Relaxed structures: Fe6Pt2PdNi

In Fe6Pt2PdNi, a fraction x of the Fe atoms was replaced by Mn. Every composition used one cell of 20 atoms with 12 of these sites, and the atoms and the lattice relaxed.

MnFe11Pt4Pd2Ni2 (I4mm), spin-polarized, relaxed in r2SCAN:
{"group": "I4mm", "cell": {"a": 3.838, "c": 35.62}, "sites": [["Fe", "2a", 0, 0, 0.0489], ["Fe", "2a", 0, 0, 0.153], ["Fe", "2a", 0, 0, 0.2444], ["Fe", "2a", 0, 0, 0.3495], ["Fe", "2a", 0, 0, 0.5488], ["Fe", "2a", 0, 0, 0.653], ["Fe", "2a", 0, 0, 0.7445], ["Fe", "2a", 0, 0, 0.8493], ["Fe", "2a", 0, 0, 0.9559], ["Fe", "4b", 0, 0.5, 0.0021], ["Mn", "2a", 0, 0, 0.453], ["Ni", "4b", 0, 0.5, 0.1997], ["Pd", "4b", 0, 0.5, 0.2963], ["Pt", "4b", 0, 0.5, 0.1001], ["Pt", "4b", 0, 0.5, 0.4016]]}

Mn4Fe2Pt2PdNi (I4mm), spin-polarized, relaxed in r2SCAN:
{"group": "I4mm", "cell": {"a": 4.134, "c": 32.567}, "sites": [["Fe", "2a", 0, 0, 0.2431], ["Fe", "2a", 0, 0, 0.5474], ["Fe", "4b", 0, 0.5, 0.0038], ["Mn", "2a", 0, 0, 0.0505], ["Mn", "2a", 0, 0, 0.1526], ["Mn", "2a", 0, 0, 0.3499], ["Mn", "2a", 0, 0, 0.4553], ["Mn", "2a", 0, 0, 0.6525], ["Mn", "2a", 0, 0, 0.7437], ["Mn", "2a", 0, 0, 0.8496], ["Mn", "2a", 0, 0, 0.9545], ["Ni", "4b", 0, 0.5, 0.1984], ["Pd", "4b", 0, 0.5, 0.2952], ["Pt", "4b", 0, 0.5, 0.1003], ["Pt", "4b", 0, 0.5, 0.4027]]}

Mn11FePt4Pd2Ni2 (I4mm), spin-polarized, relaxed in r2SCAN (doubtful):
{"group": "I4mm", "cell": {"a": 4.283, "c": 31.361}, "sites": [["Fe", "2a", 0, 0, 0.5012], ["Mn", "2a", 0, 0, 0.0013], ["Mn", "4b", 0, 0.5, 0.0523], ["Mn", "4b", 0, 0.5, 0.1547], ["Mn", "4b", 0, 0.5, 0.2452], ["Mn", "4b", 0, 0.5, 0.3476], ["Mn", "4b", 0, 0.5, 0.4504], ["Ni", "2a", 0, 0, 0.2001], ["Ni", "2a", 0, 0, 0.7001], ["Pd", "2a", 0, 0, 0.2962], ["Pd", "2a", 0, 0, 0.7962], ["Pt", "2a", 0, 0, 0.1034], ["Pt", "2a", 0, 0, 0.3985], ["Pt", "2a", 0, 0, 0.604], ["Pt", "2a", 0, 0, 0.8991]]}

Mn6Pt2PdNi (P4mm), spin-polarized, relaxed in PBEsol (doubtful):
{"group": "P4mm", "cell": {"a": 2.779, "c": 16.962}, "sites": [["Mn", "1a", 0, 0, 0.0019], ["Mn", "1b", 0.5, 0.5, 0.0911], ["Mn", "1b", 0.5, 0.5, 0.3054], ["Mn", "1b", 0.5, 0.5, 0.4878], ["Mn", "1b", 0.5, 0.5, 0.7009], ["Mn", "1b", 0.5, 0.5, 0.915], ["Ni", "1a", 0, 0, 0.3978], ["Pd", "1a", 0, 0, 0.5932], ["Pt", "1a", 0, 0, 0.1976], ["Pt", "1a", 0, 0, 0.8094]]}
